Relaxed structures: TiN

The outermost plane of Ti on both faces of a (110) film of TiN was replaced by Zr, Hf or Ta. The film has 10 atoms in its cell. They relaxed, at the in-plane lattice that an earlier step gave it.

A (110) film of TiN, about 8 Å thick, relaxed in PBE (Quantum ESPRESSO):
10
Lattice="3.0048 0 0 0 4.2494 0 0 0 19.0123" pbc="T T F"
N 1.502 2.125 6.543
Ti 1.502 0 6.693
Ti 0 2.125 7.895
N 0 0 7.985
Ti 1.502 0 9.506
N 1.502 2.125 9.506
N 0 0 11.027
Ti 0 2.125 11.117
Ti 1.502 0 12.319
N 1.502 2.125 12.469

A (110) film of TiN, about 8 Å thick, with Zr for the outermost Ti, relaxed in PBE (Quantum ESPRESSO):
10
Lattice="3.0048 0 0 0 4.2494 0 0 0 18.9363" pbc="T T F"
Zr 1.502 0 6.327
N 1.502 2.125 6.515
Ti 0 2.125 7.937
N 0 0 7.965
Ti 1.502 0 9.468
N 1.502 2.125 9.468
N 0 0 10.971
Ti 0 2.125 10.999
N 1.502 2.125 12.421
Zr 1.502 0 12.609

A (110) film of TiN, about 8 Å thick, with Hf for the outermost Ti, relaxed in PBE (Quantum ESPRESSO):
10
Lattice="3.0048 0 0 0 4.2494 0 0 0 18.9363" pbc="T T F"
Hf 1.502 0 6.337
N 1.502 2.125 6.514
N 0 0 7.931
Ti 0 2.125 7.951
Ti 1.502 0 9.468
N 1.502 2.125 9.468
N 0 0 11.005
Ti 0 2.125 10.986
N 1.502 2.125 12.422
Hf 1.502 0 12.6

A (110) film of TiN, about 8 Å thick, with Ta for the outermost Ti, relaxed in PBE (Quantum ESPRESSO):
10
Lattice="3.0048 0 0 0 4.2494 0 0 0 18.9363" pbc="T T F"
N 1.502 2.125 6.384
Ta 1.502 0 6.505
Ti 0 2.125 7.879
N 0 0 7.976
Ti 1.502 0 9.468
N 1.502 2.125 9.468
N 0 0 10.96
Ti 0 2.125 11.058
Ta 1.502 0 12.431
N 1.502 2.125 12.553
